Crystal record: VFe4Pd (F-43m)

VFe4Pd was derived from NbFe4Pd (F-43m) by replacing Nb by V.

How was it computed?
The geometry is from r2SCAN (our DFT code, 500 eV cutoff) under symmetry constraints. Values from the machine-learned potential MACE-MPA-0 follow a separate relaxation.

Computing times, on virtual CPUs of a shared AMD EPYC server
Method | k-points | One run
r2SCAN (our DFT code) | 10×10×10 | 90 s on 1 CPU
r2SCAN+rVV10 (our DFT code) | 10×10×10 | 53 s on 1 CPU
OFR2 (VASP) | 10×10×10 | not given
MACE-MPA-0 | n/a | under 1 s on 1 CPU
PBEsol+DMFT (w2dynamics) | 16×16×16 | not given
One run is the wall time to compute the 6-atom cell from scratch, at fixed geometry with those k-points, plus any analysis of its bands, orbitals and charges, which differs between methods. DMFT's k-points and times are for primitive cells, which can have fewer atoms, and one run covers its bands and all the iterations of its loop.

r2SCAN tends to overstate a metal's moments. The spins were started parallel, and another order may lie lower.

Where are the atoms?
data_VFe4Pd
_symmetry_space_group_name_H-M 'F-43m'
_symmetry_Int_Tables_number 216
_cell_length_a 6.769
_cell_length_b 6.769
_cell_length_c 6.769
_cell_angle_alpha 90
_cell_angle_beta 90
_cell_angle_gamma 90
loop_
_atom_site_label
_atom_site_fract_x
_atom_site_fract_y
_atom_site_fract_z
Fe1 0.1258 0.1258 0.6258
V1 0 0 0
Pd1 0.25 0.25 0.25

What is known of its stability?
At 0 K, r2SCAN finds no imaginary vibration at the zone centre.

What does the calculation predict?
Formation energy (eV/atom): MACE-MPA-0 gives −0.068
Volume per atom (Å³): MACE-MPA-0 gives 12.74
Bulk modulus (GPa): MACE-MPA-0 gives 174

The hybrid HISS in our DFT code has no result, as its electronic state failed the program's own checks. Dynamical mean-field theory (PBEsol+DMFT in w2dynamics; U = 6.6 eV and J = 0.82 eV on Fe d; U = 5.1 eV and J = 0.7 eV on Pd d; U = 4.9 eV and J = 0.64 eV on V d) describes the paramagnet at 600 K. Such results depend on U and J. The paramagnet is a metal whose quasiparticles are damped, so its mass enhancement is rough. It has a mass enhancement of 3.6 and unscreened d moments of up to 1.5 μB.